Relaxed structures: AlAs

In AlAs, a fraction x of the As atoms was replaced by Sb. Every composition used one cell of 8 atoms with 4 of these sites, and the atoms and the lattice relaxed.

Al4SbAs3 (P-43m), relaxed in LDA (Quantum ESPRESSO):
{"group": "P-43m", "cell": {"a": 5.755}, "sites": [["Al", "4e", 0.241, 0.241, 0.759], ["As", "3d", 0, 0, 0.5], ["Sb", "1b", 0.5, 0.5, 0.5]]}

Al4Sb3As (P-43m), relaxed in LDA (Quantum ESPRESSO):
{"group": "P-43m", "cell": {"a": 5.988}, "sites": [["Al", "4e", 0.2404, 0.2404, 0.2404], ["As", "1a", 0, 0, 0], ["Sb", "3c", 0, 0.5, 0.5]]}
